Relaxed structures: ZnSiN2

In ZnSiN2, one Zn atom in 7 was replaced by Al or Ga. All runs used one cell of 28 atoms, in which the atoms and the lattice relaxed.

Al substituting for Zn in ZnSiN2 (R-3m), 1 in 7, relaxed in PBEsol (VASP):
{"group": "R-3", "cell": {"a": 7.507, "c": 14.784}, "sites": [["Al", "3a", 0, 0, 0], ["N", "6c", 0, 0, 0.2344], ["N", "18f", 0.0478, 0.2308, 0.9053], ["N", "18f", 0.049, 0.2402, 0.4328], ["Si", "3b", 0, 0, 0.5], ["Si", "18f", 0.0481, 0.2381, 0.1664], ["Zn", "18f", 0.0423, 0.2331, 0.6666]]}

Ga substituting for Zn in ZnSiN2 (R-3m), 1 in 7, relaxed in PBEsol (VASP):
{"group": "R-3", "cell": {"a": 7.502, "c": 14.942}, "sites": [["Ga", "3a", 0, 0, 0], ["N", "6c", 0, 0, 0.2339], ["N", "18f", 0.0478, 0.8098, 0.9019], ["N", "18f", 0.048, 0.8096, 0.4325], ["Si", "3b", 0, 0, 0.5], ["Si", "18f", 0.0491, 0.8103, 0.1667], ["Zn", "18f", 0.0436, 0.8095, 0.6668]]}
